Relaxed structures: ScS

In ScS, one Sc atom in 18 was replaced by Ti, Y or W. All runs used one cell of 36 atoms, in which the atoms and the lattice relaxed.

ScS (P63/mmc), relaxed in PBEsol:
{"group": "P6_3/mmc", "cell": {"a": 3.55, "c": 6.362}, "sites": [["S", "2c", "1/3", "2/3", 0.25], ["Sc", "2a", 0, 0, 0]]}

Ti substituting for Sc in ScS (P63/mmc), 1 in 18, spin-polarized, relaxed in PBEsol:
{"group": "R-3m", "cell": {"a": 10.588, "c": 19.118}, "sites": [["S", "18h", 0.1081, 0.2162, 0.9169], ["S", "18h", 0.1098, 0.5549, 0.9179], ["S", "18h", 0.1099, 0.5549, 0.2498], ["Sc", "3b", 0, 0, 0.5], ["Sc", "6c", 0, 0, 0.1684], ["Sc", "6c", 0, 0, 0.3338], ["Sc", "18f", 0, 0.3281, 0], ["Sc", "18g", 0, 0.3346, 0.5], ["Ti", "3a", 0, 0, 0]]}

Y substituting for Sc in ScS (P63/mmc), 1 in 18, relaxed in PBEsol:
{"group": "R-3m", "cell": {"a": 10.685, "c": 19.188}, "sites": [["S", "18h", 0.1055, 0.5527, 0.5808], ["S", "18h", 0.1106, 0.5553, 0.9166], ["S", "18h", 0.1106, 0.2212, 0.5839], ["Sc", "3b", 0, 0, 0.5], ["Sc", "6c", 0, 0, 0.1678], ["Sc", "6c", 0, 0, 0.3328], ["Sc", "18f", 0, 0.3341, 0], ["Sc", "18g", 0, 0.3304, 0.5], ["Y", "3a", 0, 0, 0]]}

W substituting for Sc in ScS (P63/mmc), 1 in 18, relaxed in PBEsol:
{"group": "R-3m", "cell": {"a": 10.504, "c": 19.276}, "sites": [["S", "18h", 0.106, 0.212, 0.9158], ["S", "18h", 0.1083, 0.5542, 0.9196], ["S", "18h", 0.1088, 0.5544, 0.2497], ["Sc", "3b", 0, 0, 0.5], ["Sc", "6c", 0, 0, 0.1711], ["Sc", "6c", 0, 0, 0.3349], ["Sc", "18f", 0, 0.3227, 0], ["Sc", "18g", 0, 0.3348, 0.5], ["W", "3a", 0, 0, 0]]}
